Relaxed structures: Mn2GeAl

In Mn2GeAl, every Al atom was replaced by Si, In or Sn. Each began in the structure of Mn2GeAl, and the atoms and the lattice relaxed within its symmetry.

Mn2GeAl (P4/mmm), spin-polarized, relaxed in LDA (our DFT code):
{"group": "P4/mmm", "cell": {"a": 2.877, "c": 5.68}, "sites": [["Al", "1d", 0.5, 0.5, 0.5], ["Ge", "1c", 0.5, 0.5, 0], ["Mn", "2g", 0, 0, 0.2338]]}

Mn2GeIn (P4/mmm), spin-polarized, relaxed in LDA (our DFT code):
{"group": "P4/mmm", "cell": {"a": 2.874, "c": 6.589}, "sites": [["Ge", "1c", 0.5, 0.5, 0], ["In", "1d", 0.5, 0.5, 0.5], ["Mn", "2g", 0, 0, 0.2049]]}

Mn2GeSn (P4/mmm), spin-polarized, not the ground state, unstable to distortion according to a learned potential, relaxed in LDA (our DFT code) (doubtful):
{"group": "P4/mmm", "cell": {"a": 2.95, "c": 6.137}, "sites": [["Ge", "1c", 0.5, 0.5, 0], ["Mn", "2g", 0, 0, 0.2141], ["Sn", "1d", 0.5, 0.5, 0.5]]}

Mn2GeSn (P4/mmm), held on the lattice of Mn2GeAl, spin-polarized, relaxed in PBEsol (VASP):
{"group": "P4/mmm", "cell": {"a": 2.909, "c": 5.739}, "sites": [["Ge", "1c", 0.5, 0.5, 0], ["Mn", "2g", 0, 0, 0.2238], ["Sn", "1d", 0.5, 0.5, 0.5]]}

Mn2GeSn (P4/mmm), held on the lattice of Mn2GeAl, spin-polarized, relaxed in LDA (our DFT code):
{"group": "P4/mmm", "cell": {"a": 2.877, "c": 5.681}, "sites": [["Ge", "1c", 0.5, 0.5, 0], ["Mn", "2g", 0, 0, 0.2239], ["Sn", "1d", 0.5, 0.5, 0.5]]}
